Computed properties of CsNaF2 (R-3m)

This crystal was built from KNaF2 (R-3m; itself made from NaF by substitution) by replacing K by Cs.

How was it computed?
The geometry is from PBEsol (GPAW, 600 eV cutoff) under symmetry constraints. Single-point runs followed with the hybrid PBE0@PBE (GPAW). Values from the machine-learned potential SevenNet-0+D3(BJ) and r2SCAN+D3(BJ) (VASP) follow a separate relaxation.

Computing times, on virtual CPUs of a shared server
Method | k-points | One run
PBEsol (GPAW) | 10×10×10 | 3.8 min on 2 CPUs
r2SCAN+D3(BJ) (VASP) | 10×10×10 | not given
PBE0@PBE (GPAW) | 6×6×6 | 16 min on 2 CPUs
SevenNet-0+D3(BJ) | n/a | under 1 s on 1 CPU
One run is the wall time to compute the 4-atom cell from scratch, at fixed geometry with those k-points, plus any analysis of its bands, orbitals and charges, which differs between methods.

Where are the atoms?
The crystal is trigonal (R-3m). Its primitive cell in JSON:
{"lattice_angstrom": [[1.8586, 0.0, 3.2191], [-3.7171, 0.0, 0.0], [1.8586, -6.2976, -1.073]], "species": ["F", "F", "Na", "Cs"], "fractional": [[0.2688, 0.5375, 0.8063], [0.7312, 0.4625, 0.1937], [0.0, 0.0, 0.0], [0.5, 0.0, 0.5]]}

Cs has 6 F at 2.89 Å; Na has 6 F at 2.47 Å.

What is known of its stability?
At 0 K, PBEsol finds no imaginary vibration at the zone centre.

What does the calculation predict?
Band gap (eV): PBEsol gives 5.63, PBE0@PBE gives 8.64, r2SCAN+D3(BJ) gives 6.19
Formation energy (eV/atom): PBEsol gives −2.574, SevenNet-0+D3(BJ) gives −2.636
Volume per atom (Å³): PBEsol gives 18.84, SevenNet-0+D3(BJ) gives 19.28, r2SCAN+D3(BJ) gives 18.56
Bulk modulus (GPa): SevenNet-0+D3(BJ) gives 31
Shear modulus (GPa): SevenNet-0+D3(BJ) gives 15
Highest TO phonon at Γ (cm⁻¹): PBEsol gives 268, SevenNet-0+D3(BJ) gives 265

In PBEsol the gap is direct; the valence edge is mainly F p; the conduction edge is mainly Cs s, Na s and F s.